Relaxed structures: InGaP2

In InGaP2, one P atom in 14 (next to 3 Ga and 1 In) was replaced by Si or S. All runs used one cell of 28 atoms, in which the atoms and the lattice relaxed.

Si substituting for P (next to 3 Ga and 1 In) in InGaP2 (R3m), 1 in 14, relaxed in PBE (VASP):
{"group": "R3", "cell": {"a": 10.708, "c": 20.059}, "sites": [["Ga", "3a", 0, 0, 0.2858], ["Ga", "9b", 0.0466, 0.2385, 0.9527], ["Ga", "9b", 0.1436, 0.7146, 0.2857], ["In", "3a", 0, 0, 0.7836], ["In", "9b", 0.0481, 0.2378, 0.4516], ["In", "9b", 0.1443, 0.7165, 0.7836], ["P", "3a", 0, 0, 0.1666], ["P", "9b", 0.0471, 0.2377, 0.8343], ["P", "9b", 0.0474, 0.2367, 0.323], ["P", "9b", 0.1411, 0.7153, 0.1663], ["P", "9b", 0.1423, 0.7127, 0.6554], ["Si", "3a", 0, 0, 0.6558]]}

S substituting for P (next to 3 Ga and 1 In) in InGaP2 (R3m), 1 in 14, relaxed in PBE (VASP):
{"group": "R3", "cell": {"a": 10.784, "c": 19.933}, "sites": [["Ga", "3a", 0, 0, 0.1429], ["Ga", "9b", 0.0468, 0.2375, 0.8089], ["Ga", "9b", 0.1344, 0.7168, 0.1425], ["In", "3a", 0, 0, 0.6454], ["In", "9b", 0.0478, 0.2381, 0.3092], ["In", "9b", 0.1422, 0.7121, 0.6423], ["P", "3a", 0, 0, 0.0235], ["P", "9b", 0.0455, 0.2363, 0.1799], ["P", "9b", 0.0489, 0.24, 0.6892], ["P", "9b", 0.1436, 0.7127, 0.5129], ["P", "9b", 0.1436, 0.7142, 0.0236], ["S", "3a", 0, 0, 0.5129]]}
